Relaxed structures: CoNiAl2

Hydrostatic pressure was applied to CoNiAl2. The atoms and the lattice relaxed at each pressure.

CoNiAl2 (P4/mmm), at 1.5 GPa, relaxed in PBEsol (VASP):
{"group": "P4/mmm", "cell": {"a": 2.815, "c": 5.757}, "sites": [["Al", "2h", 0.5, 0.5, 0.2463], ["Co", "1a", 0, 0, 0], ["Ni", "1b", 0, 0, 0.5]]}

CoNiAl2 (P4/mmm), at 3 GPa, relaxed in PBEsol (VASP):
{"group": "P4/mmm", "cell": {"a": 2.808, "c": 5.742}, "sites": [["Al", "2h", 0.5, 0.5, 0.2464], ["Co", "1a", 0, 0, 0], ["Ni", "1b", 0, 0, 0.5]]}

CoNiAl2 (P4/mmm), at 4.5 GPa, relaxed in PBEsol (VASP):
{"group": "P4/mmm", "cell": {"a": 2.801, "c": 5.727}, "sites": [["Al", "2h", 0.5, 0.5, 0.2464], ["Co", "1a", 0, 0, 0], ["Ni", "1b", 0, 0, 0.5]]}

CoNiAl2 (P4/mmm), at 6 GPa, relaxed in PBEsol (VASP):
{"group": "P4/mmm", "cell": {"a": 2.794, "c": 5.712}, "sites": [["Al", "2h", 0.5, 0.5, 0.2465], ["Co", "1a", 0, 0, 0], ["Ni", "1b", 0, 0, 0.5]]}
